Relaxed structures: WN

Biaxial strain was applied to WN in the (0001) plane. Positive strain is tensile. The atoms and the rest of the lattice relaxed, so that the only stress is the imposed one.

WN (P63mc), relaxed in r2SCAN (VASP):
{"group": "P6_3mc", "cell": {"a": 5.728, "c": 5.749}, "sites": [["N", "2b", "1/3", "2/3", 0.7699], ["N", "6c", 0.1669, 0.3339, 0.2309], ["W", "2a", 0, 0, 0.4924], ["W", "6c", 0.0249, 0.5124, 0.4907]]}

WN (P63mc), -0.8% biaxial strain in the (0001) plane, relaxed in r2SCAN (VASP):
{"group": "P6_3mc", "cell": {"a": 5.682, "c": 5.783}, "sites": [["N", "2b", "1/3", "2/3", 0.7682], ["N", "6c", 0.1671, 0.3343, 0.2313], ["W", "2a", 0, 0, 0.493], ["W", "6c", 0.0222, 0.5111, 0.4907]]}

WN (P63mc), -0.8% biaxial strain in the (0001) plane, relaxed in PBEsol (VASP):
{"group": "P6_3mc", "cell": {"a": 5.629, "c": 5.772}, "sites": [["N", "2b", "1/3", "2/3", 0.7571], ["N", "6c", 0.167, 0.3339, 0.2352], ["W", "2a", 0, 0, 0.4929], ["W", "6c", 0.0117, 0.5059, 0.4905]]}

WN (P63mc), +0.8% biaxial strain in the (0001) plane, relaxed in r2SCAN (VASP):
{"group": "P6_3mc", "cell": {"a": 5.774, "c": 5.718}, "sites": [["N", "2b", "1/3", "2/3", 0.7714], ["N", "6c", 0.1668, 0.3335, 0.2305], ["W", "2a", 0, 0, 0.4919], ["W", "6c", 0.0272, 0.5136, 0.4908]]}

WN (P63mc), +0.8% biaxial strain in the (0001) plane, relaxed in PBEsol (VASP):
{"group": "P6_3mc", "cell": {"a": 5.72, "c": 5.705}, "sites": [["N", "2b", "1/3", "2/3", 0.7636], ["N", "6c", 0.1668, 0.3337, 0.233], ["W", "2a", 0, 0, 0.4926], ["W", "6c", 0.0189, 0.5095, 0.4906]]}

WN (P63mc), +1.6% biaxial strain in the (0001) plane, relaxed in r2SCAN (VASP):
{"group": "P6_3mc", "cell": {"a": 5.82, "c": 5.687}, "sites": [["N", "2b", "1/3", "2/3", 0.7725], ["N", "6c", 0.1665, 0.3331, 0.2301], ["W", "2a", 0, 0, 0.4916], ["W", "6c", 0.0294, 0.5147, 0.4908]]}

WN (P63mc), +1.6% biaxial strain in the (0001) plane, relaxed in PBEsol (VASP):
{"group": "P6_3mc", "cell": {"a": 5.766, "c": 5.674}, "sites": [["N", "2b", "1/3", "2/3", 0.7658], ["N", "6c", 0.1667, 0.3333, 0.2323], ["W", "2a", 0, 0, 0.4925], ["W", "6c", 0.0218, 0.5109, 0.4906]]}

WN (P63mc), +1.6% biaxial strain in the (0001) plane, other dimensions held, relaxed in r2SCAN (VASP):
{"group": "P6_3mc", "cell": {"a": 5.82, "c": 5.749}, "sites": [["N", "2b", "1/3", "2/3", 0.7719], ["N", "6c", 0.1667, 0.3334, 0.2303], ["W", "2a", 0, 0, 0.4926], ["W", "6c", 0.029, 0.5145, 0.4905]]}

WN (P63mc), +1.6% biaxial strain in the (0001) plane, other dimensions held, relaxed in PBEsol (VASP):
{"group": "P6_3mc", "cell": {"a": 5.766, "c": 5.74}, "sites": [["N", "2b", "1/3", "2/3", 0.7649], ["N", "6c", 0.1668, 0.3336, 0.2325], ["W", "2a", 0, 0, 0.4937], ["W", "6c", 0.0208, 0.5104, 0.4904]]}
